Relaxed structures: Ga2O3

In Ga2O3, one Ga atom in 28 was replaced by Ni or Cd. All runs used one cell of 70 atoms, in which the atoms and the lattice relaxed.

Ni substituting for Ga in Ga2O3 (R-3c), 1 in 28, spin-polarized, relaxed in r2SCAN:
{"group": "R3", "cell": {"a": 13.19, "c": 13.436}, "sites": [["Ga", "3a", 0, 0, 0.1447], ["Ga", "3a", 0, 0, 0.3558], ["Ga", "3a", 0, 0, 0.8542], ["Ga", "9b", 0.0471, 0.238, 0.5223], ["Ga", "9b", 0.0475, 0.238, 0.3115], ["Ga", "9b", 0.0476, 0.2378, 0.022], ["Ga", "9b", 0.0481, 0.2385, 0.8113], ["Ga", "9b", 0.1424, 0.7142, 0.1444], ["Ga", "9b", 0.1428, 0.7143, 0.6444], ["Ga", "9b", 0.1429, 0.7141, 0.8554], ["Ga", "9b", 0.1438, 0.7145, 0.3552], ["Ni", "3a", 0, 0, 0.6443], ["O", "9b", 0.0039, 0.3246, 0.4168], ["O", "9b", 0.0127, 0.671, 0.2499], ["O", "9b", 0.035, 0.5673, 0.4163], ["O", "9b", 0.0396, 0.8921, 0.5831], ["O", "9b", 0.0434, 0.9134, 0.2502], ["O", "9b", 0.0518, 0.5628, 0.0834], ["O", "9b", 0.0562, 0.5843, 0.75], ["O", "9b", 0.0603, 0.9089, 0.9166], ["O", "9b", 0.1307, 0.0435, 0.7507], ["O", "9b", 0.1345, 0.3683, 0.9166], ["O", "9b", 0.1384, 0.3895, 0.5834], ["O", "9b", 0.1473, 0.0394, 0.4168], ["O", "9b", 0.1514, 0.0604, 0.0834], ["O", "9b", 0.1557, 0.385, 0.2502]]}

Ni substituting for Ga in Ga2O3 (R-3c), 1 in 28, spin-polarized, relaxed in PBEsol (doubtful):
{"group": "R3", "cell": {"a": 13.219, "c": 13.436}, "sites": [["Ga", "3a", 0, 0, 0.1433], ["Ga", "3a", 0, 0, 0.6437], ["Ga", "3a", 0, 0, 0.8554], ["Ga", "9b", 0.0471, 0.8091, 0.8111], ["Ga", "9b", 0.0471, 0.8102, 0.3123], ["Ga", "9b", 0.0474, 0.81, 0.5226], ["Ga", "9b", 0.0478, 0.8095, 0.0224], ["Ga", "9b", 0.1423, 0.4274, 0.8558], ["Ga", "9b", 0.1428, 0.4285, 0.3554], ["Ga", "9b", 0.143, 0.4285, 0.6443], ["Ga", "9b", 0.1443, 0.4302, 0.1434], ["Ni", "3a", 0, 0, 0.3471], ["O", "9b", 0.004, 0.6801, 0.4169], ["O", "9b", 0.0129, 0.3421, 0.2503], ["O", "9b", 0.0346, 0.4678, 0.4168], ["O", "9b", 0.0386, 0.1473, 0.5836], ["O", "9b", 0.0426, 0.1288, 0.2505], ["O", "9b", 0.0516, 0.4889, 0.0835], ["O", "9b", 0.0566, 0.4721, 0.751], ["O", "9b", 0.0607, 0.1515, 0.917], ["O", "9b", 0.1298, 0.0866, 0.75], ["O", "9b", 0.134, 0.7663, 0.9169], ["O", "9b", 0.1383, 0.7489, 0.5835], ["O", "9b", 0.1453, 0.1074, 0.4158], ["O", "9b", 0.1517, 0.0911, 0.0836], ["O", "9b", 0.1556, 0.7709, 0.25]]}

Cd substituting for Ga in Ga2O3 (R-3c), 1 in 28, spin-polarized, relaxed in r2SCAN:
{"group": "R3", "cell": {"a": 13.249, "c": 13.492}, "sites": [["Cd", "3a", 0, 0, 0.3633], ["Ga", "3a", 0, 0, 0.1445], ["Ga", "3a", 0, 0, 0.6448], ["Ga", "3a", 0, 0, 0.8553], ["Ga", "9b", 0.0466, 0.8071, 0.3118], ["Ga", "9b", 0.047, 0.808, 0.5237], ["Ga", "9b", 0.0474, 0.8098, 0.0224], ["Ga", "9b", 0.0485, 0.8113, 0.8112], ["Ga", "9b", 0.1393, 0.4252, 0.1465], ["Ga", "9b", 0.143, 0.4275, 0.8541], ["Ga", "9b", 0.1431, 0.4288, 0.6441], ["Ga", "9b", 0.1435, 0.4278, 0.356], ["O", "9b", 0.0041, 0.6621, 0.083], ["O", "9b", 0.0123, 0.3415, 0.2496], ["O", "9b", 0.0355, 0.4671, 0.4161], ["O", "9b", 0.0388, 0.1465, 0.5824], ["O", "9b", 0.0485, 0.1365, 0.2433], ["O", "9b", 0.0529, 0.4892, 0.0835], ["O", "9b", 0.0571, 0.4717, 0.7486], ["O", "9b", 0.0602, 0.1511, 0.9161], ["O", "9b", 0.1296, 0.0863, 0.75], ["O", "9b", 0.1343, 0.7671, 0.9164], ["O", "9b", 0.1392, 0.7493, 0.5827], ["O", "9b", 0.1514, 0.0907, 0.0821], ["O", "9b", 0.1552, 0.7706, 0.2531], ["O", "9b", 0.165, 0.1216, 0.4206]]}

Cd substituting for Ga in Ga2O3 (R-3c), 1 in 28, spin-polarized, relaxed in PBEsol:
{"group": "R3", "cell": {"a": 13.288, "c": 13.497}, "sites": [["Cd", "3a", 0, 0, 0.3634], ["Ga", "3a", 0, 0, 0.1443], ["Ga", "3a", 0, 0, 0.6444], ["Ga", "3a", 0, 0, 0.8556], ["Ga", "9b", 0.0468, 0.8073, 0.3114], ["Ga", "9b", 0.0471, 0.8081, 0.5239], ["Ga", "9b", 0.0474, 0.8097, 0.0227], ["Ga", "9b", 0.0484, 0.8112, 0.811], ["Ga", "9b", 0.1395, 0.4254, 0.1462], ["Ga", "9b", 0.143, 0.4275, 0.8544], ["Ga", "9b", 0.1431, 0.4288, 0.6438], ["Ga", "9b", 0.1434, 0.4279, 0.3563], ["O", "9b", 0.0046, 0.662, 0.0831], ["O", "9b", 0.0126, 0.3417, 0.2497], ["O", "9b", 0.0351, 0.4669, 0.4161], ["O", "9b", 0.0386, 0.1468, 0.5826], ["O", "9b", 0.0483, 0.1361, 0.2433], ["O", "9b", 0.053, 0.4895, 0.0836], ["O", "9b", 0.0572, 0.4716, 0.7486], ["O", "9b", 0.0606, 0.1514, 0.9161], ["O", "9b", 0.1293, 0.0861, 0.75], ["O", "9b", 0.134, 0.7671, 0.9164], ["O", "9b", 0.139, 0.7489, 0.5827], ["O", "9b", 0.1517, 0.0907, 0.0822], ["O", "9b", 0.1556, 0.7709, 0.2529], ["O", "9b", 0.1644, 0.1214, 0.4204]]}

Cd substituting for Ga in Ga2O3 (R-3c), 1 in 28, spin-polarized, relaxed in HSE06:
{"group": "R3", "cell": {"a": 13.24, "c": 13.492}, "sites": [["Cd", "3a", 0, 0, 0.6374], ["Ga", "3a", 0, 0, 0.1448], ["Ga", "3a", 0, 0, 0.3552], ["Ga", "3a", 0, 0, 0.856], ["Ga", "9b", 0.0474, 0.2415, 0.5201], ["Ga", "9b", 0.0476, 0.2379, 0.0226], ["Ga", "9b", 0.0489, 0.2388, 0.3106], ["Ga", "9b", 0.049, 0.2393, 0.8127], ["Ga", "9b", 0.1403, 0.7134, 0.3547], ["Ga", "9b", 0.1414, 0.7137, 0.143], ["Ga", "9b", 0.1431, 0.7141, 0.6443], ["Ga", "9b", 0.1445, 0.7151, 0.8554], ["O", "9b", 0.0041, 0.3251, 0.4171], ["O", "9b", 0.0088, 0.6712, 0.2503], ["O", "9b", 0.034, 0.5663, 0.4169], ["O", "9b", 0.0433, 0.8788, 0.5793], ["O", "9b", 0.0434, 0.9137, 0.25], ["O", "9b", 0.0513, 0.5627, 0.0803], ["O", "9b", 0.0565, 0.584, 0.7506], ["O", "9b", 0.0607, 0.9092, 0.9179], ["O", "9b", 0.1338, 0.3688, 0.9172], ["O", "9b", 0.1365, 0.0485, 0.7567], ["O", "9b", 0.1385, 0.3905, 0.5846], ["O", "9b", 0.1466, 0.0388, 0.4174], ["O", "9b", 0.1512, 0.0603, 0.0839], ["O", "9b", 0.1559, 0.3862, 0.2499]]}
